Computed properties of SrPtSi2Ge (I4mm)

SrPtSi2Ge was modelled from SrNiSn2Ge (I4mm) by replacing Ni by Pt, then replacing Sn by Si.

Structure relaxed by r2SCAN in our DFT code. Relaxed separately: PBEsol (our DFT code), the machine-learned potential PET-OMAD-S and the hybrid HSEsol (our DFT code).

Computing times, on virtual CPUs of a shared Intel Xeon server
Method | k-points | One run
r2SCAN (our DFT code) | 9×9×9 | 70 s on 1 CPU
r2SCAN (VASP) | 9×9×9 | not given
PBEsol (our DFT code) | 9×9×9 | 39 s on 1 CPU
revTPSS (VASP) | 9×9×9 | not given
HLE17 (VASP) | 9×9×9 | not given
HSEsol (our DFT code) | 9×9×9 | 2.1 min on 6 CPUs
HSE06 (our DFT code) | 9×9×9 | 89 s on 6 CPUs
PET-OMAD-S | n/a | 1.2 s on 1 CPU
One run is the wall time to compute the 5-atom cell from scratch, at fixed geometry with those k-points, plus any analysis of its bands, orbitals and charges, which differs between methods.

HSEsol tends to make a metal's bands too wide and its moments too large, so a GGA is often nearer to measurement. HSEsol is HSE06's screened hybrid on PBEsol in place of PBE. The density of states is a broadened average over interpolated bands, and can be 20% or more from the value at the Fermi level itself. The k-mesh alone can make changes of about 3% in the density of states, so its trend here is hardly resolved.

The crystal is tetragonal (I4mm). Its primitive cell in fractional coordinates:
a, b, c = 4.368, 4.368, 5.912 Å; α, β, γ = 111.68°, 111.68°, 90°
Pt 0.6544 0.6544 0.3088
Ge 0.4016 0.4016 0.8032
Sr 0.0014 0.0014 0.0027
Si 0.7575 0.2575 0.515
Si 0.2575 0.7575 0.515

Property | r2SCAN | PBEsol | PET-OMAD-S | HSEsol
Formation energy (eV/atom) | −0.678 | −0.712 | −0.716 | n/a
Volume per atom (Å³) | 19.24 | 18.87 | 18.84 | 18.66
Bulk modulus (GPa) | n/a | 101 | 93 | n/a
Density of states within 0.4 eV of E_F (states/eV per atom) | 0.28 | 0.29 | n/a | 0.24
Shear modulus (GPa) | n/a | 50 | 42 | n/a
Debye temperature from elasticity (K) | n/a | 327 | 300 | n/a

It has no band gap in r2SCAN. It has none in HSEsol or HSE06 either.

At 0 K, PBEsol finds no imaginary vibration at the zone centre.